Tetragonal CsKH2Cl4 from first principles

The starting structure is a calculated one from the Open Quantum Materials Database.

Method
Our DFT code relaxed the cell in HSE06, with our DFT code's soft PAW datasets, plane waves to 420 eV, Gaussian smearing of 0.02 eV. A copy was also relaxed with r2SCAN (our DFT code), r2SCAN+SOC (our DFT code) and the machine-learned potential SevenNet-0+D3(BJ).

Computing times, on virtual CPUs of a shared AMD EPYC server
Method | k-points | One run
HSE06 (our DFT code) | 5×5×5 | 75 s on 2 CPUs
r2SCAN (our DFT code) | 5×5×5 | 41 s on 1 CPU
r2SCAN+SOC (our DFT code) | 5×5×5 | 89 s on 1 CPU
OFR2 (VASP) | 5×5×5 | not given
r2SCANh (VASP) | 3×3×3 | not given
HSE06+BSE (VASP) | 4×4×4 | not given
SevenNet-0+D3(BJ) | n/a | under 1 s on 1 CPU
One run is the wall time to compute the 8-atom cell from scratch, at fixed geometry with those k-points, plus any analysis of its bands, orbitals and charges, which differs between methods. Semilocal runs correct the energies, forces and stresses of r2SCANh (VASP) for a coarse k-mesh, and a single run's time leaves them out. The time of a method with +BSE in its name includes its semilocal bands and screening, but not the run whose gap it borrows.

Structure
The crystal is tetragonal, I422 (No. 97), with a = 7.245 Å, c = 8.650 Å. Its sites are H 4d (0, 1/2, 1/4); Cl 8j (0.348, 0.152, 1/4); K 2b (0, 0, 1/2); Cs 2a (0, 0, 0). Cs has 8 Cl at 3.50 Å; K has 8 Cl at 3.50 Å.

Properties
Property | HSE06 | r2SCAN | r2SCAN+SOC | SevenNet-0+D3(BJ)
Band gap (eV) | 6.53 | 6.04 | 5.99 | n/a
Formation energy (eV/atom) | −1.333 | −1.439 | −1.439 | −1.418
Volume per atom (Å³) | 28.38 | 27.47 | 27.46 | 26.16
Harmonic-mean electron mass (m_e) | n/a | 0.447 | 0.447 | n/a
Highest TO phonon at Γ (cm⁻¹) | 846 | 870 | n/a | 809

In HSE06 the gap is direct. Local-orbital LDA in the program CP2K disagrees on the highest TO phonon at Γ, giving 1190 cm⁻¹. Excitons were added by the Bethe-Salpeter equation (HSE06+BSE, in VASP), on PBEsol bands moved rigidly to the gap of HSE06. In tests, such excitons' binding energies lay up to 35% above those of published calculations. The ions are held still. In a polar crystal their screening weakens the real binding, at times severalfold if it is well under 1 eV. The equation's k-mesh and limited bands can put its refractive index 5% off, or 10% near the absorption edge. HSE06's gap is often 1 to 3 eV too narrow in a wide-gap crystal, and about 1 eV in a thin film, which puts the excitons too low by as much, and an index up to 15% too high. In HSE06+BSE, the lowest direct exciton's binding energy is 1.03 eV, the lowest bright exciton's energy is 5.50 eV and the mean refractive index at 589 nm is 1.75. The binding energy counts from the smallest direct gap, and that exciton is bright. The cohesive energies that follow leave out zero-point motion and spin-orbit coupling. Auxiliary-field quantum Monte Carlo (AFQMC, in our DFT code with VASP) gives a cohesive energy of 2.90 ± 0.08 eV/atom at the HSE06 geometry, while PBEsol gives 2.92, r2SCAN gives 2.86, Hartree-Fock gives 2.01 and the RPA on Hartree-Fock's orbitals gives 2.71.

Stability
At 0 K, HSE06 finds no imaginary vibration at the zone centre, though PBEsol in our DFT code finds almost no stiffness against one strain.